Computed properties of Ba2CaN2 (I4/mmm)

This crystal was modelled from Ba2ZnN2 (I4/mmm) by replacing Zn by Ca.

Method
VASP relaxed the cell in r2SCAN, with PBE PAW potentials (N, Ca_sv, Ba_sv_GW), a 520 eV cutoff, Gaussian smearing of 0.1 eV. A copy was also relaxed with PBEsol (Quantum ESPRESSO), the machine-learned potential PET-OMat-S and TPSS (VASP).

Computing times, on virtual CPUs of a shared server
Method | k-points | One run
r2SCAN (VASP) | 10×10×10 | not given
r2SCAN (GPAW) | 10×10×10 | 16 min on 8 CPUs
PBEsol (Quantum ESPRESSO) | 10×10×10 | not given
TPSS (VASP) | 10×10×10 | not given
PET-OMat-S | n/a | under 1 s on 1 CPU
One run is the wall time to compute the 5-atom cell from scratch, at fixed geometry with those k-points, plus any analysis of its bands, orbitals and charges, which differs between methods.

A machine-learned potential finds that this structure, once disturbed, distorts and gains at least 185 meV per atom. The density of states is a broadened average over interpolated bands, and can be 20% or more from the value at the Fermi level itself. The orbitals' densities at the program's own Fermi level add up to more than the r2SCAN density of states. Two such values in three are over 10% too low, and some by half.

Structure
Tetragonal, I4/mmm (No. 139), with a = 4.111 Å, c = 15.319 Å
N 4e (0, 0, 0.1489)
Ca 2a (0, 0, 0)
Ba 4e (0, 0, 0.3267)

Properties
Property | r2SCAN | PBEsol | PET-OMat-S | TPSS
Formation energy (eV/atom) | −0.432 | −0.371 | −0.295 | −0.333
Volume per atom (Å³) | 25.89 | 24.99 | 26.81 | 25.83
Bulk modulus (GPa) | n/a | n/a | 39 | n/a
Density of states at E_F (states/eV per atom) | 0.65 | 0.72 | n/a | 0.75
Highest phonon at Γ (cm⁻¹) | n/a | 405 | 437 | n/a

It has no band gap in r2SCAN, and the states at the Fermi level are mainly N p. In GPAW, r2SCAN gives a formation energy of −0.357 eV/atom.

Stability
At 0 K, PBEsol finds it unstable, with imaginary vibration at the zone centre (down to 106i cm⁻¹).